Relaxed structures: V2CrMn

In V2CrMn, every V atom was replaced by Fe, Mo or W. Each began in the structure of V2CrMn, and the atoms and the lattice relaxed within its symmetry.

V2CrMn (Fm-3m), relaxed in r2SCAN (our DFT code):
{"group": "Fm-3m", "cell": {"a": 5.749}, "sites": [["Cr", "4a", 0, 0, 0], ["Mn", "4b", 0, 0, 0.5], ["V", "8c", 0.25, 0.25, 0.25]]}

V2CrMn (Fm-3m), relaxed in PBEsol (our DFT code):
{"group": "Fm-3m", "cell": {"a": 5.714}, "sites": [["Cr", "4a", 0, 0, 0], ["Mn", "4b", 0, 0, 0.5], ["V", "8c", 0.25, 0.25, 0.25]]}

V2CrMn (Fm-3m), relaxed in rev-vdW-DF2 (VASP):
{"group": "Fm-3m", "cell": {"a": 5.745}, "sites": [["Cr", "4a", 0, 0, 0], ["Mn", "4b", 0, 0, 0.5], ["V", "8c", 0.25, 0.25, 0.25]]}

V2CrMn (Fm-3m), relaxed in SOGGA11 (VASP):
{"group": "Fm-3m", "cell": {"a": 5.893}, "sites": [["Cr", "4a", 0, 0, 0], ["Mn", "4b", 0, 0, 0.5], ["V", "8c", 0.25, 0.25, 0.25]]}

V2CrMn (Fm-3m), relaxed in HSE06 (our DFT code):
{"group": "Fm-3m", "cell": {"a": 5.713}, "sites": [["Cr", "4a", 0, 0, 0], ["Mn", "4b", 0, 0, 0.5], ["V", "8c", 0.25, 0.25, 0.25]]}

Fe2CrMn (Fm-3m), spin-polarized, relaxed in PBEsol (our DFT code):
{"group": "Fm-3m", "cell": {"a": 5.572}, "sites": [["Cr", "4a", 0, 0, 0], ["Fe", "8c", 0.25, 0.25, 0.25], ["Mn", "4b", 0, 0, 0.5]]}

Fe2CrMn (Fm-3m), spin-polarized, relaxed in SOGGA11 (VASP):
{"group": "Fm-3m", "cell": {"a": 5.752}, "sites": [["Cr", "4a", 0, 0, 0], ["Fe", "8c", 0.25, 0.25, 0.25], ["Mn", "4b", 0, 0, 0.5]]}

Mo2CrMn (Fm-3m), relaxed in PBEsol (our DFT code):
{"group": "Fm-3m", "cell": {"a": 5.937}, "sites": [["Cr", "4a", 0, 0, 0], ["Mn", "4b", 0, 0, 0.5], ["Mo", "8c", 0.25, 0.25, 0.25]]}

Mo2CrMn (Fm-3m), relaxed in SOGGA11 (VASP):
{"group": "Fm-3m", "cell": {"a": 6.027}, "sites": [["Cr", "4a", 0, 0, 0], ["Mn", "4b", 0, 0, 0.5], ["Mo", "8c", 0.25, 0.25, 0.25]]}

Mo2CrMn (Fm-3m), relaxed in HSE06 (our DFT code):
{"group": "Fm-3m", "cell": {"a": 5.952}, "sites": [["Cr", "4a", 0, 0, 0], ["Mn", "4b", 0, 0, 0.5], ["Mo", "8c", 0.25, 0.25, 0.25]]}

W2CrMn (Fm-3m), relaxed in PBEsol (our DFT code):
{"group": "Fm-3m", "cell": {"a": 5.96}, "sites": [["Cr", "4a", 0, 0, 0], ["Mn", "4b", 0, 0, 0.5], ["W", "8c", 0.25, 0.25, 0.25]]}

W2CrMn (Fm-3m), relaxed in rev-vdW-DF2 (VASP):
{"group": "Fm-3m", "cell": {"a": 5.978}, "sites": [["Cr", "4a", 0, 0, 0], ["Mn", "4b", 0, 0, 0.5], ["W", "8c", 0.25, 0.25, 0.25]]}

W2CrMn (Fm-3m), relaxed in SOGGA11 (VASP):
{"group": "Fm-3m", "cell": {"a": 6.065}, "sites": [["Cr", "4a", 0, 0, 0], ["Mn", "4b", 0, 0, 0.5], ["W", "8c", 0.25, 0.25, 0.25]]}

W2CrMn (Fm-3m), relaxed in HSE06 (our DFT code):
{"group": "Fm-3m", "cell": {"a": 5.976}, "sites": [["Cr", "4a", 0, 0, 0], ["Mn", "4b", 0, 0, 0.5], ["W", "8c", 0.25, 0.25, 0.25]]}

W2CrMn (Fm-3m), held on the lattice of V2CrMn, spin-polarized, relaxed in r2SCAN (our DFT code):
{"group": "Fm-3m", "cell": {"a": 5.749}, "sites": [["Cr", "4a", 0, 0, 0], ["Mn", "4b", 0, 0, 0.5], ["W", "8c", 0.25, 0.25, 0.25]]}

W2CrMn (Fm-3m), held on the lattice of V2CrMn, spin-polarized, relaxed in PBEsol (our DFT code):
{"group": "Fm-3m", "cell": {"a": 5.714}, "sites": [["Cr", "4a", 0, 0, 0], ["Mn", "4b", 0, 0, 0.5], ["W", "8c", 0.25, 0.25, 0.25]]}

W2CrMn (Fm-3m), held on the lattice of V2CrMn, spin-polarized, relaxed in SOGGA11 (VASP):
{"group": "Fm-3m", "cell": {"a": 5.893}, "sites": [["Cr", "4a", 0, 0, 0], ["Mn", "4b", 0, 0, 0.5], ["W", "8c", 0.25, 0.25, 0.25]]}
